Relaxed structures: Nb2AsP

In Nb2AsP, a fraction x of the Nb atoms was replaced by Ta. Every composition used one cell of 8 atoms with 4 of these sites, and the atoms and the lattice relaxed.

TaNb3As2P2 (Cm), relaxed in r2SCAN (VASP):
{"group": "Cm", "cell": {"a": 12.079, "b": 3.392, "c": 6.794, "beta": 106.39}, "sites": [["As", "2a", 0.079, 0, 0.0408], ["As", "2a", 0.3333, 0.5, 0.6661], ["Nb", "2a", 0.0032, 0.5, 0.7408], ["Nb", "2a", 0.2497, 0, 0.3709], ["Nb", "2a", 0.2503, 0, 0.8796], ["P", "2a", 0.0858, 0, 0.5406], ["P", "2a", 0.3322, 0.5, 0.1674], ["Ta", "2a", 0.497, 0, 0.259]]}

TaNbAsP (Cm), relaxed in r2SCAN (VASP):
{"group": "Cm", "cell": {"a": 12.076, "b": 3.386, "c": 6.795, "beta": 106.46}, "sites": [["As", "2a", 0.0787, 0, 0.0403], ["As", "2a", 0.3339, 0.5, 0.6667], ["Nb", "2a", 0.2505, 0, 0.8807], ["Nb", "2a", 0.4968, 0, 0.2584], ["P", "2a", 0.0865, 0, 0.5417], ["P", "2a", 0.331, 0.5, 0.1681], ["Ta", "2a", 0.0039, 0.5, 0.7393], ["Ta", "2a", 0.2492, 0, 0.37]]}

TaNbAsP (Cm), relaxed in PBEsol (VASP):
{"group": "Cm", "cell": {"a": 11.931, "b": 3.37, "c": 6.768, "beta": 106.6}, "sites": [["As", "2a", 0.0781, 0, 0.0401], ["As", "2a", 0.3332, 0.5, 0.6668], ["Nb", "2a", 0.2507, 0, 0.881], ["Nb", "2a", 0.4972, 0, 0.2589], ["P", "2a", 0.0865, 0, 0.5415], ["P", "2a", 0.3311, 0.5, 0.1677], ["Ta", "2a", 0.0041, 0.5, 0.7393], ["Ta", "2a", 0.2496, 0, 0.37]]}

Ta3NbAs2P2 (Cm), relaxed in PBEsol (VASP):
{"group": "Cm", "cell": {"a": 11.937, "b": 3.364, "c": 6.77, "beta": 106.63}, "sites": [["As", "2a", 0.0781, 0, 0.0405], ["As", "2a", 0.3335, 0.5, 0.6665], ["Nb", "2a", 0.4971, 0, 0.2585], ["P", "2a", 0.0866, 0, 0.5415], ["P", "2a", 0.3311, 0.5, 0.1676], ["Ta", "2a", 0.0042, 0.5, 0.7397], ["Ta", "2a", 0.2496, 0, 0.37], ["Ta", "2a", 0.2503, 0, 0.881]]}

Ta2AsP (Cm), relaxed in r2SCAN (VASP):
{"group": "Cm", "cell": {"a": 12.057, "b": 3.379, "c": 6.782, "beta": 106.46}, "sites": [["As", "2a", 0.0789, 0, 0.0407], ["As", "2a", 0.3337, 0.5, 0.6666], ["P", "2a", 0.0864, 0, 0.5413], ["P", "2a", 0.3316, 0.5, 0.1675], ["Ta", "2a", 0.0036, 0.5, 0.7398], ["Ta", "2a", 0.2495, 0, 0.3703], ["Ta", "2a", 0.25, 0, 0.8803], ["Ta", "2a", 0.4967, 0, 0.2587]]}

Ta2AsP (Cm), relaxed in PBEsol (VASP):
{"group": "Cm", "cell": {"a": 11.932, "b": 3.366, "c": 6.759, "beta": 106.57}, "sites": [["As", "2a", 0.0782, 0, 0.0404], ["As", "2a", 0.3333, 0.5, 0.6663], ["P", "2a", 0.0866, 0, 0.5414], ["P", "2a", 0.3315, 0.5, 0.1674], ["Ta", "2a", 0.0039, 0.5, 0.7397], ["Ta", "2a", 0.2497, 0, 0.3702], ["Ta", "2a", 0.2503, 0, 0.8806], ["Ta", "2a", 0.4971, 0, 0.2593]]}
